Relaxed structures: InGaAlN3

One point defect at a time was put into InGaAlN3: N vacancy (next to 3 Al and 1 Ga); Ga vacancy (site 1 of 2); In vacancy (site 2 of 2). The perfect cell has 36 atoms. Its lattice was held, and the atoms relaxed.

A neutral N vacancy (next to 3 Al and 1 Ga) in InGaAlN3 (P3m1), 36-atom cell, relaxed in PBEsol (VASP):
{"group": "P31m", "cell": {"a": 5.657, "c": 16.083}, "sites": [["Al", "3c", 0, 0.6398, 0.9891], ["Al", "3c", 0, 0.6705, 0.6792], ["Ga", "1a", 0, 0, 0.8461], ["Ga", "2b", "1/3", "2/3", 0.8304], ["Ga", "3c", 0, 0.6665, 0.3347], ["In", "1a", 0, 0, 0.1612], ["In", "1a", 0, 0, 0.5083], ["In", "2b", "1/3", "2/3", 0.1616], ["In", "2b", "1/3", "2/3", 0.5098], ["N", "1a", 0, 0, 0.2956], ["N", "1a", 0, 0, 0.645], ["N", "2b", "1/3", "2/3", 0.2956], ["N", "2b", "1/3", "2/3", 0.6475], ["N", "2b", "1/3", "2/3", 0.9526], ["N", "3c", 0, 0.6656, 0.4541], ["N", "3c", 0, 0.6678, 0.1025], ["N", "3c", 0, 0.6705, 0.798]]}

A neutral Ga vacancy (site 1 of 2) in InGaAlN3 (P3m1), 36-atom cell, spin-polarized, relaxed in PBEsol (VASP):
{"group": "P31m", "cell": {"a": 5.657, "c": 16.083}, "sites": [["Al", "1a", 0, 0, 0.6785], ["Al", "1a", 0, 0, 0.9898], ["Al", "2b", "1/3", "2/3", 0.6791], ["Al", "2b", "1/3", "2/3", 0.9882], ["Ga", "2b", "1/3", "2/3", 0.3399], ["Ga", "3c", 0, 0.3325, 0.8344], ["In", "3c", 0, 0.3238, 0.5098], ["In", "3c", 0, 0.3362, 0.1615], ["N", "1a", 0, 0, 0.1079], ["N", "1a", 0, 0, 0.4507], ["N", "1a", 0, 0, 0.796], ["N", "2b", "1/3", "2/3", 0.104], ["N", "2b", "1/3", "2/3", 0.4579], ["N", "2b", "1/3", "2/3", 0.7967], ["N", "3c", 0, 0.3321, 0.9556], ["N", "3c", 0, 0.3346, 0.646], ["N", "3c", 0, 0.4031, 0.2899]]}

A neutral In vacancy (site 2 of 2) in InGaAlN3 (P3m1), 36-atom cell, spin-polarized, relaxed in PBEsol (VASP):
{"group": "P31m", "cell": {"a": 5.657, "c": 16.083}, "sites": [["Al", "3c", 0, 0.6668, 0.9889], ["Al", "3c", 0, 0.6672, 0.6774], ["Ga", "1a", 0, 0, 0.8328], ["Ga", "2b", "1/3", "2/3", 0.8341], ["Ga", "3c", 0, 0.6713, 0.3349], ["In", "1a", 0, 0, 0.1598], ["In", "2b", "1/3", "2/3", 0.1617], ["In", "2b", "1/3", "2/3", 0.5101], ["N", "1a", 0, 0, 0.2939], ["N", "1a", 0, 0, 0.655], ["N", "1a", 0, 0, 0.9554], ["N", "2b", "1/3", "2/3", 0.2964], ["N", "2b", "1/3", "2/3", 0.6443], ["N", "2b", "1/3", "2/3", 0.9558], ["N", "3c", 0, 0.6648, 0.7962], ["N", "3c", 0, 0.6653, 0.1058], ["N", "3c", 0, 0.671, 0.4534]]}
